Monoclinic GeBiTe3 from first principles

The starting structure is a calculated one from the Alexandria database (agm005829753).

Method
We optimised the atoms and lattice with plane-wave r2SCAN in our DFT code, keeping the symmetry. For comparison we relaxed it with PBEsol (our DFT code).

Computing times, on virtual CPUs of a shared AMD EPYC server
Method | k-points | One run
r2SCAN (our DFT code) | 6×4×6 | 1.9 min on 1 CPU
PBEsol (our DFT code) | 6×4×6 | 61 s on 1 CPU
r2SCAN+SOC (our DFT code) | 6×4×6 | 2.2 min on 4 CPUs
HSE06 (our DFT code) | 4×3×4 | 48 s on 4 CPUs
One run is the wall time to compute the 10-atom cell from scratch, at fixed geometry with those k-points, plus any analysis of its bands, orbitals and charges, which differs between methods. Semilocal runs correct the energies, forces and stresses of HSE06 (our DFT code) for a coarse k-mesh, and a single run's time leaves them out.

Structure
The crystal is monoclinic (C2/m). Its primitive cell in JSON:
{"lattice_angstrom": [[0.0, 4.2756, 0.0], [-0.0759, 0.0, 6.2005], [12.048, -2.1378, 0.6138]], "species": ["Ge", "Ge", "Te", "Te", "Te", "Te", "Te", "Te", "Bi", "Bi"], "fractional": [[0.2987, 0.2769, 0.5974], [0.7013, 0.7231, 0.4026], [0.121, 0.759, 0.2421], [0.879, 0.241, 0.7579], [0.2972, 0.7286, 0.5944], [0.7028, 0.2714, 0.4056], [0.491, 0.7556, 0.982], [0.509, 0.2444, 0.018], [0.1031, 0.2394, 0.2062], [0.8969, 0.7606, 0.7938]]}

Properties
Formation energy (eV/atom): r2SCAN gives −0.093, PBEsol gives −0.113
Volume per atom (Å³): r2SCAN gives 31.96, PBEsol gives 30.08
Bulk modulus (GPa): PBEsol gives 40
Shear modulus (GPa): PBEsol gives 16

It has no band gap in r2SCAN. It has none in HSE06 either. The hybrid LC-ωPBE+SOC in our DFT code has no result, as its relaxation didn't settle in 14 steps. The hybrid LC-ωPBE in the program VASP has no result, as it ends with partly filled bands, in which exact exchange at long range can trap a run.

Stability
At 0 K, r2SCAN finds no imaginary vibration at the zone centre, though PBEsol finds a vibration that is very soft or unstable.